Relaxed structures: NiSi

A uniaxial stress strained NiSi along [001]. Positive strain is tensile. The atoms and the rest of the lattice relaxed, so that the only stress is the imposed one.

NiSi (Pmmn), relaxed in MS2 (VASP):
{"group": "Pmmn", "origin": 2, "cell": {"a": 2.997, "b": 3.224, "c": 4.659}, "sites": [["Ni", "2a", 0.25, 0.25, 0.3457], ["Si", "2a", 0.25, 0.25, 0.8425]]}

NiSi (Pmmn), -1.5% uniaxial strain along [001], relaxed in r2SCAN (VASP):
{"group": "Pmmn", "origin": 2, "cell": {"a": 3.012, "b": 3.259, "c": 4.593}, "sites": [["Ni", "2a", 0.25, 0.25, 0.345], ["Si", "2a", 0.25, 0.25, 0.8444]]}

NiSi (Pmmn), -1.5% uniaxial strain along [001], relaxed in PBEsol (VASP):
{"group": "Pmmn", "origin": 2, "cell": {"a": 3.0, "b": 3.26, "c": 4.602}, "sites": [["Ni", "2a", 0.25, 0.25, 0.3448], ["Si", "2a", 0.25, 0.25, 0.8433]]}

NiSi (Pmmn), -1.5% uniaxial strain along [001], relaxed in MS2 (VASP):
{"group": "Pmmn", "origin": 2, "cell": {"a": 3.01, "b": 3.237, "c": 4.589}, "sites": [["Ni", "2a", 0.25, 0.25, 0.3465], ["Si", "2a", 0.25, 0.25, 0.8432]]}

NiSi (Pmmn), -3% uniaxial strain along [001], relaxed in r2SCAN (VASP):
{"group": "Pmmn", "origin": 2, "cell": {"a": 3.047, "b": 3.255, "c": 4.524}, "sites": [["Ni", "2a", 0.25, 0.25, 0.3466], ["Si", "2a", 0.25, 0.25, 0.8453]]}

NiSi (Pmmn), -3% uniaxial strain along [001], relaxed in PBEsol (VASP):
{"group": "Pmmn", "origin": 2, "cell": {"a": 3.02, "b": 3.268, "c": 4.532}, "sites": [["Ni", "2a", 0.25, 0.25, 0.3463], ["Si", "2a", 0.25, 0.25, 0.8442]]}

NiSi (Pmmn), -3% uniaxial strain along [001], relaxed in MS2 (VASP):
{"group": "Pmmn", "origin": 2, "cell": {"a": 3.029, "b": 3.244, "c": 4.519}, "sites": [["Ni", "2a", 0.25, 0.25, 0.3475], ["Si", "2a", 0.25, 0.25, 0.844]]}

NiSi (Pmmn), -4.5% uniaxial strain along [001], relaxed in r2SCAN (VASP):
{"group": "Pmmn", "origin": 2, "cell": {"a": 3.087, "b": 3.248, "c": 4.454}, "sites": [["Ni", "2a", 0.25, 0.25, 0.3482], ["Si", "2a", 0.25, 0.25, 0.8463]]}

NiSi (Pmmn), -4.5% uniaxial strain along [001], relaxed in PBEsol (VASP):
{"group": "Pmmn", "origin": 2, "cell": {"a": 3.063, "b": 3.256, "c": 4.462}, "sites": [["Ni", "2a", 0.25, 0.25, 0.3479], ["Si", "2a", 0.25, 0.25, 0.8454]]}

NiSi (Pmmn), -4.5% uniaxial strain along [001], relaxed in WC (GPAW):
{"group": "Pmmn", "origin": 2, "cell": {"a": 3.094, "b": 3.256, "c": 4.465}, "sites": [["Ni", "2a", 0.25, 0.25, 0.3476], ["Si", "2a", 0.25, 0.25, 0.8451]]}

NiSi (Pmmn), -4.5% uniaxial strain along [001], relaxed in MS2 (VASP):
{"group": "Pmmn", "origin": 2, "cell": {"a": 3.056, "b": 3.246, "c": 4.45}, "sites": [["Ni", "2a", 0.25, 0.25, 0.3489], ["Si", "2a", 0.25, 0.25, 0.8451]]}

NiSi (Pmmn), -4.5% uniaxial strain along [001], other dimensions held, relaxed in r2SCAN (VASP):
{"group": "Pmmn", "origin": 2, "cell": {"a": 2.989, "b": 3.253, "c": 4.454}, "sites": [["Ni", "2a", 0.25, 0.25, 0.3481], ["Si", "2a", 0.25, 0.25, 0.8464]]}

NiSi (Pmmn), -4.5% uniaxial strain along [001], other dimensions held, relaxed in PBEsol (VASP):
{"group": "Pmmn", "origin": 2, "cell": {"a": 2.982, "b": 3.251, "c": 4.462}, "sites": [["Ni", "2a", 0.25, 0.25, 0.3478], ["Si", "2a", 0.25, 0.25, 0.8455]]}

NiSi (Pmmn), -4.5% uniaxial strain along [001], other dimensions held, relaxed in MS2 (VASP):
{"group": "Pmmn", "origin": 2, "cell": {"a": 2.996, "b": 3.224, "c": 4.45}, "sites": [["Ni", "2a", 0.25, 0.25, 0.3492], ["Si", "2a", 0.25, 0.25, 0.8454]]}
